Orthorhombic Co2Rh3NiAl6 from first principles

This crystal was built from Rh5NiAl6 (Immm) by replacing 40% of the Rh by Co in an ordered pattern.

Structure relaxed by PBEsol in our DFT code. Relaxed separately: the hybrid HSE06 (our DFT code), the machine-learned potential PET-OMat-S and the hybrid HISS (our DFT code).

Computing times, on virtual CPUs of a shared AMD EPYC server
Method | k-points | One run
PBEsol (our DFT code) | 7×7×7 | 45 s on 1 CPU
r2SCAN (VASP) | 7×7×7 | not given
v2-sregTM (VASP) | 7×7×7 | not given
HSE06 (our DFT code) | 7×7×7 | 54 s on 8 CPUs
HISS (our DFT code) | 7×7×7 | 57 s on 8 CPUs
PET-OMat-S | n/a | under 1 s on 1 CPU
One run is the wall time to compute the 12-atom cell from scratch, at fixed geometry with those k-points, plus any analysis of its bands, orbitals and charges, which differs between methods.

The properties listed below are for a state with no moment on Co or Ni. HSE06 tends to make a metal's bands too wide and its moments too large, so a GGA is often nearer to measurement. HISS tends to make a metal's bands too wide and its moments too large, so a GGA is often nearer to measurement. HISS is a doubly range-separated hybrid on PBE, with exact exchange only at middle range. The density of states is a broadened average over interpolated bands, and can be 20% or more from the value at the Fermi level itself. A review of the runs doubts the density of states from PBEsol (our DFT code), r2SCAN (VASP) and v2-sregTM (VASP), as the average over energy may be far from the value at the Fermi level itself, and can even change the other way.

Orthorhombic, Immm (No. 71), with a = 4.127 Å, b = 5.805 Å, c = 12.389 Å
Al 4h (0, 0.247, 1/2), 8l (0, 0.251, 0.1678)
Ni 2a (0, 0, 0)
Rh 2d (0, 1/2, 0), 4j (1/2, 0, 0.1659)
Co 4i (0, 0, 0.3346)

Property | Method and value
Formation energy (eV/atom) | PBEsol gives −0.823, HSE06 gives −0.903, PET-OMat-S gives −0.818
Volume per atom (Å³) | PBEsol gives 12.37, HSE06 gives 12.32, PET-OMat-S gives 12.73, HISS gives 12.16
Bulk modulus (GPa) | PET-OMat-S gives 177
Density of states within 0.4 eV of E_F (states/eV per atom) | PBEsol gives 0.48, HSE06 gives 0.31, HISS gives 0.28

It has no band gap in PBEsol, and the states at the Fermi level are mainly Co d and Rh d. It has none in HSE06 or HISS either.

At 0 K, PET-OMat-S finds no imaginary vibration in a supercell of 48 atoms. Its PBEsol energy of mixing from Rh5NiAl6 and Co5NiAl6 in the Immm structure is +22 meV/atom.